Computed properties of Ta2NbAl2 (P4/mbm)

The starting structure is a calculated one from the Alexandria database (agm002954247).

The geometry is from r2SCAN (our DFT code, 500 eV cutoff) under symmetry constraints. Single-point runs followed with the hybrid HSE06 (our DFT code). Values from PBEsol (our DFT code) and the machine-learned potential PET-MAD-S 1.6 follow a separate relaxation.

Computing times, on virtual CPUs of a shared AMD EPYC server
Method | k-points | One run
r2SCAN (our DFT code) | 4×4×9 | 37 s on 1 CPU
r2SCAN (VASP) | 4×4×9 | not given
PBEsol (our DFT code) | 4×4×9 | 19 s on 1 CPU
r2SCAN+SOC (our DFT code) | 4×4×9 | 66 s on 1 CPU
TM (VASP) | 4×4×9 | not given
HSE06 (our DFT code) | 4×4×9 | 36 s on 4 CPUs
PET-MAD-S 1.6 | n/a | under 1 s on 1 CPU
One run is the wall time to compute the 10-atom cell from scratch, at fixed geometry with those k-points, plus any analysis of its bands, orbitals and charges, which differs between methods.

HSE06 tends to make a metal's bands too wide and its moments too large, so a GGA is often nearer to measurement. The density of states is a broadened average over interpolated bands, and can be 20% or more from the value at the Fermi level itself.

The crystal is tetragonal (P4/mbm). Its primitive cell in fractional coordinates:
a, b, c = 6.962, 6.962, 3.487 Å; α, β, γ = 90°, 90°, 90°
Al 0.3743 0.8743 0.5
Al 0.6257 0.1257 0.5
Al 0.1257 0.3743 0.5
Al 0.8743 0.6257 0.5
Nb 0 0 0.5
Nb 0.5 0.5 0.5
Ta 0.174 0.674 0
Ta 0.826 0.326 0
Ta 0.326 0.174 0
Ta 0.674 0.826 0

Formation energy (eV/atom): r2SCAN gives −0.271, PBEsol gives −0.193, PET-MAD-S 1.6 gives −0.271
Volume per atom (Å³): r2SCAN gives 16.90, PBEsol gives 16.66, PET-MAD-S 1.6 gives 16.89
Bulk modulus (GPa): PBEsol gives 178, PET-MAD-S 1.6 gives 164
Density of states at E_F (states/eV per atom): r2SCAN gives 0.32, HSE06 gives 0.25, PBEsol gives 0.35
Shear modulus (GPa): PBEsol gives 107, PET-MAD-S 1.6 gives 111
Debye temperature from elasticity (K): PBEsol gives 420, PET-MAD-S 1.6 gives 428

It has no band gap in r2SCAN, and the states at the Fermi level are mainly Ta d and Nb d. It has none in HSE06 either.

At 0 K, PBEsol finds no imaginary vibration at the zone centre.